Computed properties of NaAgAlF6 (C2)

This crystal was derived from RbAgGaF6 (C2) by replacing Ga by Al, then replacing Rb by Na.

r2SCAN: meta-GGA DFT (our DFT code), gave the structure
HSE06: hybrid DFT (our DFT code), relaxed for itself
PBEsol: plane-wave DFT (our DFT code), relaxed for itself
optB88-vdW: plane-wave DFT (VASP), at the r2SCAN geometry

Computing times, on virtual CPUs of a shared AMD EPYC server
Method | k-points | One run
r2SCAN (our DFT code) | 6×6×5 | 44 s on 1 CPU
PBEsol (our DFT code) | 6×6×5 | 31 s on 1 CPU
optB88-vdW (VASP) | 6×6×5 | not given
r2SCAN+SOC (our DFT code) | 6×6×5 | 2.2 min on 1 CPU
HSE06 (our DFT code) | 6×6×5 | 1.8 min on 2 CPUs
One run is the wall time to compute the 9-atom cell from scratch, at fixed geometry with those k-points, plus any analysis of its bands, orbitals and charges, which differs between methods.

HSE06 tends to make a metal's bands too wide and its moments too large, so a GGA is often nearer to measurement. The density of states is a broadened average over interpolated bands, and can be 20% or more from the value at the Fermi level itself.

The crystal is monoclinic (C2). Its primitive cell in POSCAR format:
NaAgAlF6
1.0
2.775 -4.5301 -0.016
2.775 4.5301 -0.016
-0.1787 0 4.6948
F Al Na Ag
6 1 1 1
Direct
0.6513 0.6172 0.7234
0.3828 0.3487 0.2766
0.9269 0.3269 0.733
0.6731 0.0731 0.267
0.3785 0.0613 0.7004
0.9387 0.6215 0.2996
0.6657 0.3343 0.5
0.9916 0.0084 0
0.3267 0.6733 0.5

Property | r2SCAN | HSE06 | PBEsol | optB88-vdW
Formation energy (eV/atom) | −2.757 | −2.580 | −2.517 | n/a
Volume per atom (Å³) | 13.11 | 13.69 | 13.47 | n/a
Bulk modulus (GPa) | n/a | 33 | 33 | n/a
Density of states at E_F (states/eV per atom) | 0.65 | 0.55 | 0.74 | 0.82
Shear modulus (GPa) | n/a | 14 | 15 | n/a
Debye temperature from elasticity (K) | n/a | 277 | 283 | n/a
Highest phonon at Γ (cm⁻¹) | 620 | 618 | 598 | n/a

It has no band gap in r2SCAN, and the states at the Fermi level are mainly Ag d and F p. It has none in HSE06 either. In GPAW, PBEsol gives a density of states at E_F of 0.80 states/eV per atom (while in our DFT code it gives 0.74 states/eV per atom).

At 0 K, r2SCAN finds no imaginary vibration at the zone centre. The machine-learned potential SevenNet-l3i5 relaxes the crystal into a higher symmetry, or very nearly so.